Relaxed structures: C18H12Br4

Biaxial strain was applied to C18H12Br4 in the (001) plane. Positive strain is tensile. The atoms and the rest of the lattice relaxed, so that the only stress is the imposed one.

C18H12Br4 (P-1), relaxed in HSE06+D3 (VASP):
{"group": "P-1", "cell": {"a": 7.323, "b": 7.527, "c": 8.978, "alpha": 94.68, "beta": 99.17, "gamma": 112.21}, "sites": [["Br", "2i", 0.276, 0.7955, 0.3259], ["Br", "2i", 0.3661, 0.6828, 0.9361], ["C", "2i", 0.0422, 0.094, 0.0335], ["C", "2i", 0.0855, 0.1565, 0.1945], ["C", "2i", 0.1722, 0.3457, 0.2565], ["C", "2i", 0.2228, 0.4244, 0.4172], ["C", "2i", 0.2307, 0.3104, 0.5323], ["C", "2i", 0.269, 0.6209, 0.4673], ["C", "2i", 0.2755, 0.3842, 0.6856], ["C", "2i", 0.3105, 0.6979, 0.62], ["C", "2i", 0.3126, 0.578, 0.7287], ["H", "2i", 0.0441, 0.0441, 0.2663], ["H", "2i", 0.0799, 0.2075, 0.9622], ["H", "2i", 0.2047, 0.1597, 0.4996], ["H", "2i", 0.2048, 0.4509, 0.1785], ["H", "2i", 0.2833, 0.2928, 0.7713], ["H", "2i", 0.3414, 0.8492, 0.6538]]}

C18H12Br4 (P-1), -1.2% biaxial strain in the (001) plane, relaxed in HSE06+D3 (VASP):
{"group": "P-1", "cell": {"a": 7.244, "b": 7.445, "c": 9.01, "alpha": 94.49, "beta": 98.67, "gamma": 112.37}, "sites": [["Br", "2i", 0.2788, 0.7985, 0.326], ["Br", "2i", 0.3631, 0.6799, 0.9324], ["C", "2i", 0.0431, 0.0945, 0.034], ["C", "2i", 0.0843, 0.1544, 0.1943], ["C", "2i", 0.1736, 0.3449, 0.2569], ["C", "2i", 0.2226, 0.4224, 0.4167], ["C", "2i", 0.2289, 0.306, 0.531], ["C", "2i", 0.2691, 0.6208, 0.4666], ["C", "2i", 0.2729, 0.3794, 0.6835], ["C", "2i", 0.3091, 0.6972, 0.6184], ["C", "2i", 0.3101, 0.5751, 0.7263], ["H", "2i", 0.0394, 0.0394, 0.2649], ["H", "2i", 0.0841, 0.2112, 0.9643], ["H", "2i", 0.2028, 0.1538, 0.4984], ["H", "2i", 0.2096, 0.4526, 0.1799], ["H", "2i", 0.2802, 0.2863, 0.7685], ["H", "2i", 0.3398, 0.8499, 0.6519]]}

C18H12Br4 (P-1), -1.2% biaxial strain in the (001) plane, relaxed in rVV10 (our DFT code):
{"group": "P-1", "cell": {"a": 6.947, "b": 7.367, "c": 8.917, "alpha": 94.68, "beta": 98.26, "gamma": 111.19}, "sites": [["Br", "2i", 0.2835, 0.8108, 0.3277], ["Br", "2i", 0.364, 0.6871, 0.9476], ["C", "2i", 0.0434, 0.0958, 0.0343], ["C", "2i", 0.084, 0.1565, 0.196], ["C", "2i", 0.1744, 0.3493, 0.2595], ["C", "2i", 0.2239, 0.4267, 0.4211], ["C", "2i", 0.2295, 0.3079, 0.5375], ["C", "2i", 0.2721, 0.6277, 0.4724], ["C", "2i", 0.2741, 0.3819, 0.6926], ["C", "2i", 0.3118, 0.705, 0.6264], ["C", "2i", 0.3121, 0.5802, 0.7358], ["H", "2i", 0.0382, 0.0409, 0.2684], ["H", "2i", 0.0845, 0.2128, 0.9626], ["H", "2i", 0.2024, 0.1536, 0.5043], ["H", "2i", 0.2098, 0.4577, 0.1808], ["H", "2i", 0.2812, 0.2872, 0.779], ["H", "2i", 0.3428, 0.8594, 0.6607]]}

C18H12Br4 (P-1), -1.2% biaxial strain in the (001) plane, relaxed in r2SCAN+D3(BJ) (our DFT code):
{"group": "P-1", "cell": {"a": 6.985, "b": 7.411, "c": 8.958, "alpha": 94.47, "beta": 98.8, "gamma": 111.61}, "sites": [["Br", "2i", 0.282, 0.8022, 0.3243], ["Br", "2i", 0.3599, 0.6801, 0.9367], ["C", "2i", 0.044, 0.095, 0.0339], ["C", "2i", 0.0857, 0.1553, 0.1943], ["C", "2i", 0.1755, 0.3468, 0.2567], ["C", "2i", 0.224, 0.4239, 0.4168], ["C", "2i", 0.2299, 0.3069, 0.5324], ["C", "2i", 0.2704, 0.6227, 0.4672], ["C", "2i", 0.2731, 0.3799, 0.6859], ["C", "2i", 0.3088, 0.6992, 0.6197], ["C", "2i", 0.3092, 0.5758, 0.7283], ["H", "2i", 0.0403, 0.041, 0.2659], ["H", "2i", 0.0853, 0.2108, 0.963], ["H", "2i", 0.2047, 0.1547, 0.4997], ["H", "2i", 0.2106, 0.4538, 0.1786], ["H", "2i", 0.2806, 0.2867, 0.7718], ["H", "2i", 0.3387, 0.8517, 0.6533]]}

C18H12Br4 (P-1), +1.2% biaxial strain in the (001) plane, relaxed in HSE06+D3 (VASP):
{"group": "P-1", "cell": {"a": 7.42, "b": 7.626, "c": 8.971, "alpha": 94.77, "beta": 100.27, "gamma": 112.37}, "sites": [["Br", "2i", 0.2737, 0.7929, 0.327], ["Br", "2i", 0.369, 0.6851, 0.9397], ["C", "2i", 0.0417, 0.0936, 0.0329], ["C", "2i", 0.0872, 0.1591, 0.1945], ["C", "2i", 0.1718, 0.3472, 0.2563], ["C", "2i", 0.2235, 0.4268, 0.4179], ["C", "2i", 0.2324, 0.3152, 0.5335], ["C", "2i", 0.2692, 0.6212, 0.4685], ["C", "2i", 0.2776, 0.3889, 0.6877], ["C", "2i", 0.312, 0.6984, 0.6222], ["C", "2i", 0.3148, 0.5807, 0.7311], ["H", "2i", 0.0491, 0.0495, 0.2672], ["H", "2i", 0.0766, 0.2037, 0.9602], ["H", "2i", 0.2014, 0.45, 0.1778], ["H", "2i", 0.2065, 0.1661, 0.5007], ["H", "2i", 0.2855, 0.2991, 0.7737], ["H", "2i", 0.343, 0.8481, 0.6563]]}

C18H12Br4 (P-1), +1.2% biaxial strain in the (001) plane, relaxed in rVV10 (our DFT code):
{"group": "P-1", "cell": {"a": 7.114, "b": 7.546, "c": 8.863, "alpha": 95.4, "beta": 99.05, "gamma": 111.19}, "sites": [["Br", "2i", 0.2787, 0.807, 0.3312], ["Br", "2i", 0.3709, 0.6922, 0.9561], ["C", "2i", 0.0403, 0.0951, 0.0331], ["C", "2i", 0.0878, 0.1617, 0.1962], ["C", "2i", 0.1703, 0.3523, 0.2589], ["C", "2i", 0.2243, 0.4321, 0.4224], ["C", "2i", 0.2329, 0.3179, 0.5395], ["C", "2i", 0.2727, 0.6294, 0.4757], ["C", "2i", 0.2793, 0.3921, 0.6965], ["C", "2i", 0.3163, 0.7074, 0.6318], ["C", "2i", 0.3181, 0.5867, 0.7414], ["H", "2i", 0.0537, 0.0515, 0.2709], ["H", "2i", 0.0703, 0.2051, 0.9579], ["H", "2i", 0.1956, 0.4557, 0.1786], ["H", "2i", 0.2052, 0.1665, 0.5052], ["H", "2i", 0.2867, 0.3005, 0.7832], ["H", "2i", 0.3482, 0.859, 0.6675]]}

C18H12Br4 (P-1), +1.2% biaxial strain in the (001) plane, relaxed in r2SCAN+D3(BJ) (our DFT code):
{"group": "P-1", "cell": {"a": 7.155, "b": 7.591, "c": 8.931, "alpha": 95.1, "beta": 100.02, "gamma": 111.6}, "sites": [["Br", "2i", 0.2773, 0.7971, 0.3273], ["Br", "2i", 0.3653, 0.6845, 0.9439], ["C", "2i", 0.0424, 0.0942, 0.0329], ["C", "2i", 0.0889, 0.1603, 0.1943], ["C", "2i", 0.1737, 0.3493, 0.2562], ["C", "2i", 0.2252, 0.4286, 0.418], ["C", "2i", 0.2341, 0.3162, 0.5341], ["C", "2i", 0.2708, 0.6235, 0.47], ["C", "2i", 0.2783, 0.3895, 0.6892], ["C", "2i", 0.3119, 0.7005, 0.6243], ["C", "2i", 0.314, 0.5814, 0.733], ["H", "2i", 0.0512, 0.0512, 0.2678], ["H", "2i", 0.0768, 0.2033, 0.9592], ["H", "2i", 0.2021, 0.4515, 0.1771], ["H", "2i", 0.2095, 0.1672, 0.5006], ["H", "2i", 0.2866, 0.2995, 0.7753], ["H", "2i", 0.3418, 0.8501, 0.6591]]}

C18H12Br4 (P-1), +2.4% biaxial strain in the (001) plane, relaxed in HSE06+D3 (VASP):
{"group": "P-1", "cell": {"a": 7.508, "b": 7.717, "c": 8.954, "alpha": 94.81, "beta": 100.89, "gamma": 112.36}, "sites": [["Br", "2i", 0.2715, 0.7882, 0.3261], ["Br", "2i", 0.3705, 0.6858, 0.9418], ["C", "2i", 0.0407, 0.093, 0.0324], ["C", "2i", 0.0888, 0.1602, 0.1946], ["C", "2i", 0.1705, 0.3468, 0.2557], ["C", "2i", 0.2236, 0.4273, 0.4179], ["C", "2i", 0.2335, 0.3179, 0.5344], ["C", "2i", 0.2691, 0.6197, 0.4685], ["C", "2i", 0.279, 0.3918, 0.6892], ["C", "2i", 0.313, 0.6972, 0.6228], ["C", "2i", 0.3162, 0.5817, 0.7324], ["H", "2i", 0.0549, 0.0529, 0.2684], ["H", "2i", 0.0718, 0.2003, 0.9583], ["H", "2i", 0.1964, 0.4474, 0.1763], ["H", "2i", 0.2077, 0.1704, 0.5019], ["H", "2i", 0.2871, 0.3036, 0.7758], ["H", "2i", 0.344, 0.8455, 0.6568]]}

C18H12Br4 (P-1), +2.4% biaxial strain in the (001) plane, relaxed in rVV10 (our DFT code):
{"group": "P-1", "cell": {"a": 7.2, "b": 7.636, "c": 8.853, "alpha": 95.02, "beta": 100.27, "gamma": 111.19}, "sites": [["Br", "2i", 0.2792, 0.8019, 0.3287], ["Br", "2i", 0.3719, 0.691, 0.9575], ["C", "2i", 0.0385, 0.0943, 0.0326], ["C", "2i", 0.0892, 0.162, 0.1961], ["C", "2i", 0.1671, 0.3509, 0.2581], ["C", "2i", 0.2227, 0.4311, 0.4221], ["C", "2i", 0.2302, 0.3187, 0.5406], ["C", "2i", 0.273, 0.6267, 0.4747], ["C", "2i", 0.2769, 0.3929, 0.6981], ["C", "2i", 0.3183, 0.705, 0.6313], ["C", "2i", 0.3183, 0.5859, 0.7421], ["H", "2i", 0.0616, 0.0538, 0.2719], ["H", "2i", 0.0627, 0.2017, 0.956], ["H", "2i", 0.187, 0.4521, 0.1767], ["H", "2i", 0.2002, 0.1684, 0.5073], ["H", "2i", 0.2824, 0.3024, 0.7858], ["H", "2i", 0.3524, 0.8554, 0.6663]]}

C18H12Br4 (P-1), +2.4% biaxial strain in the (001) plane, relaxed in r2SCAN+D3(BJ) (our DFT code):
{"group": "P-1", "cell": {"a": 7.24, "b": 7.681, "c": 8.912, "alpha": 95.2, "beta": 100.39, "gamma": 111.6}, "sites": [["Br", "2i", 0.2742, 0.7928, 0.3261], ["Br", "2i", 0.368, 0.6859, 0.9456], ["C", "2i", 0.041, 0.0936, 0.0323], ["C", "2i", 0.0901, 0.1615, 0.1942], ["C", "2i", 0.1714, 0.349, 0.2553], ["C", "2i", 0.2247, 0.4293, 0.4176], ["C", "2i", 0.2351, 0.3193, 0.5346], ["C", "2i", 0.2702, 0.6222, 0.4696], ["C", "2i", 0.2801, 0.3928, 0.6902], ["C", "2i", 0.3131, 0.6998, 0.6246], ["C", "2i", 0.316, 0.5828, 0.7339], ["H", "2i", 0.0573, 0.0548, 0.2688], ["H", "2i", 0.0707, 0.1999, 0.9571], ["H", "2i", 0.1954, 0.4489, 0.1752], ["H", "2i", 0.2102, 0.1718, 0.5013], ["H", "2i", 0.2887, 0.3045, 0.7768], ["H", "2i", 0.3433, 0.8479, 0.6593]]}

C18H12Br4 (P-1), +2.4% biaxial strain in the (001) plane, other dimensions held, relaxed in HSE06+D3 (VASP):
{"group": "P-1", "cell": {"a": 7.508, "b": 7.717, "c": 8.999, "alpha": 94.74, "beta": 99.4, "gamma": 112.37}, "sites": [["Br", "2i", 0.2736, 0.7858, 0.3214], ["Br", "2i", 0.3675, 0.6794, 0.9312], ["C", "2i", 0.04, 0.0926, 0.0318], ["C", "2i", 0.0885, 0.1581, 0.1924], ["C", "2i", 0.1688, 0.3439, 0.2524], ["C", "2i", 0.2218, 0.4233, 0.4128], ["C", "2i", 0.2306, 0.3133, 0.5283], ["C", "2i", 0.2681, 0.6157, 0.4624], ["C", "2i", 0.2756, 0.3864, 0.6814], ["C", "2i", 0.3113, 0.6923, 0.615], ["C", "2i", 0.3135, 0.5762, 0.724], ["H", "2i", 0.0562, 0.05, 0.266], ["H", "2i", 0.0694, 0.2007, 0.9581], ["H", "2i", 0.1934, 0.445, 0.1732], ["H", "2i", 0.2039, 0.1656, 0.4964], ["H", "2i", 0.2827, 0.2974, 0.7671], ["H", "2i", 0.3431, 0.8406, 0.6483]]}

C18H12Br4 (P-1), +2.4% biaxial strain in the (001) plane, other dimensions held, relaxed in rVV10 (our DFT code):
{"group": "P-1", "cell": {"a": 7.2, "b": 7.636, "c": 8.89, "alpha": 94.91, "beta": 98.83, "gamma": 111.19}, "sites": [["Br", "2i", 0.281, 0.7989, 0.3234], ["Br", "2i", 0.3704, 0.6864, 0.9474], ["C", "2i", 0.0383, 0.0938, 0.0322], ["C", "2i", 0.0888, 0.1597, 0.1944], ["C", "2i", 0.1665, 0.3478, 0.2552], ["C", "2i", 0.2217, 0.4273, 0.4175], ["C", "2i", 0.2288, 0.3148, 0.5355], ["C", "2i", 0.2722, 0.6227, 0.4687], ["C", "2i", 0.2754, 0.3885, 0.6913], ["C", "2i", 0.3167, 0.5814, 0.7342], ["C", "2i", 0.317, 0.7005, 0.6237], ["H", "2i", 0.0614, 0.0508, 0.2698], ["H", "2i", 0.0624, 0.2023, 0.9563], ["H", "2i", 0.1866, 0.4496, 0.1741], ["H", "2i", 0.1988, 0.1646, 0.503], ["H", "2i", 0.281, 0.2978, 0.7786], ["H", "2i", 0.3516, 0.8509, 0.6576]]}

C18H12Br4 (P-1), +2.4% biaxial strain in the (001) plane, other dimensions held, relaxed in r2SCAN+D3(BJ) (our DFT code):
{"group": "P-1", "cell": {"a": 7.24, "b": 7.681, "c": 8.94, "alpha": 94.89, "beta": 99.39, "gamma": 111.6}, "sites": [["Br", "2i", 0.2765, 0.7899, 0.3209], ["Br", "2i", 0.3654, 0.6806, 0.9369], ["C", "2i", 0.0406, 0.0931, 0.0319], ["C", "2i", 0.0898, 0.1591, 0.1927], ["C", "2i", 0.1704, 0.346, 0.2527], ["C", "2i", 0.2233, 0.4253, 0.4135], ["C", "2i", 0.2324, 0.3149, 0.5304], ["C", "2i", 0.2697, 0.6182, 0.4642], ["C", "2i", 0.277, 0.3878, 0.6846], ["C", "2i", 0.312, 0.6951, 0.6177], ["C", "2i", 0.3136, 0.5778, 0.7271], ["H", "2i", 0.0578, 0.0517, 0.2672], ["H", "2i", 0.0697, 0.2004, 0.957], ["H", "2i", 0.1939, 0.4464, 0.1725], ["H", "2i", 0.2068, 0.1673, 0.4981], ["H", "2i", 0.2847, 0.299, 0.7711], ["H", "2i", 0.3432, 0.8433, 0.6513]]}
